Relaxed structures: HgZrS3

Films of HgZrS3 with (11-20) faces were cut to different thicknesses. Each has the bulk's composition, and bare surfaces. Indices refer to the conventional cell of the ordered crystal (R-3c). The in-plane lattice was held at the bulk's, and all atoms relaxed.

The (11-20) surface of HgZrS3 (R-3c), 6.6 Å film, relaxed in PBEsol (VASP):
20
Lattice="9.6224 0.0003 0 -0.5854 6.9834 0 0 0 18.7703" pbc="T T F"
S 3.934 0.445 6.498
S 7.262 3.746 6.498
Hg 5.598 2.095 6.983
S 0.494 5.587 7.806
S 8.305 0.843 8.101
Hg 0.787 2.095 8.085
S 2.891 3.347 8.101
Zr 7.684 5.223 8.328
Zr 2.927 5.951 8.328
S 5.305 5.587 8.863
S 5.598 2.095 9.908
Zr 7.977 1.731 10.442
Zr 3.219 2.46 10.442
S 8.012 4.335 10.669
Hg 0.494 5.587 10.685
S 2.598 6.839 10.669
S 0.787 2.095 10.965
Hg 5.305 5.587 11.787
S 7.554 0.254 12.272
S 3.641 3.936 12.272

The (11-20) surface of HgZrS3 (R-3c), 9.9 Å film, relaxed in PBEsol (VASP):
30
Lattice="9.6224 0.0003 0 -0.5854 6.9834 0 0 0 22.0673" pbc="T T F"
S 3.665 0.794 6.527
S 7.531 3.397 6.527
Hg 5.598 2.095 6.905
S 0.494 5.587 6.867
Zr 7.906 5.363 7.876
Zr 2.704 5.811 7.876
S 5.305 5.587 8.148
Hg 0.787 2.095 8.551
S 8.393 0.873 8.747
S 2.802 3.317 8.747
S 8.502 4.371 9.991
S 2.108 6.803 9.991
S 5.598 2.095 10.323
Hg 5.305 5.587 10.565
Zr 3.192 2.095 11.034
Zr 8.003 2.095 11.034
Hg 0.494 5.587 11.503
S 0.787 2.095 11.744
S 3.691 4.371 12.076
S 6.92 6.803 12.076
S 3.582 0.873 13.32
S 7.614 3.317 13.32
Hg 5.598 2.095 13.516
S 0.494 5.587 13.919
Zr 3.095 5.362 14.191
Zr 7.516 5.811 14.191
Hg 0.787 2.095 15.162
S 5.305 5.587 15.201
S 8.476 0.794 15.54
S 2.72 3.396 15.54

The (11-20) surface of HgZrS3 (R-3c), 13.2 Å film, relaxed in PBEsol (VASP):
40
Lattice="9.6224 0.0003 0 -0.5854 6.9834 0 0 0 25.3643" pbc="T T F"
S 3.659 0.818 6.438
S 7.537 3.372 6.438
Hg 5.598 2.095 6.842
S 0.494 5.587 7.003
Zr 7.876 5.243 7.921
Zr 2.735 5.931 7.921
S 5.305 5.587 8.272
Hg 0.787 2.095 8.502
S 8.45 0.784 8.712
S 2.746 3.406 8.712
S 2.754 0.014 10.003
S 8.442 4.176 10.003
S 5.598 2.095 10.186
Hg 5.305 5.587 10.724
Zr 7.886 1.808 11.005
Zr 3.309 2.382 11.005
Hg 0.494 5.587 11.19
S 0.787 2.095 11.721
S 3.583 4.516 12.212
S 7.028 6.658 12.212
S 3.875 1.024 13.153
S 7.32 3.167 13.153
S 0.494 5.587 13.643
Hg 0.787 2.095 14.175
Zr 7.594 5.3 14.36
Zr 3.017 5.874 14.36
Hg 5.598 2.095 14.64
S 5.305 5.587 15.179
S 8.734 0.685 15.361
S 2.461 3.506 15.361
S 8.157 4.276 16.652
S 2.453 6.898 16.652
Hg 0.494 5.587 16.862
S 5.598 2.095 17.093
Zr 8.168 1.751 17.443
Zr 3.027 2.44 17.443
S 0.787 2.095 18.362
Hg 5.305 5.587 18.522
S 3.366 4.31 18.927
S 7.244 6.864 18.927
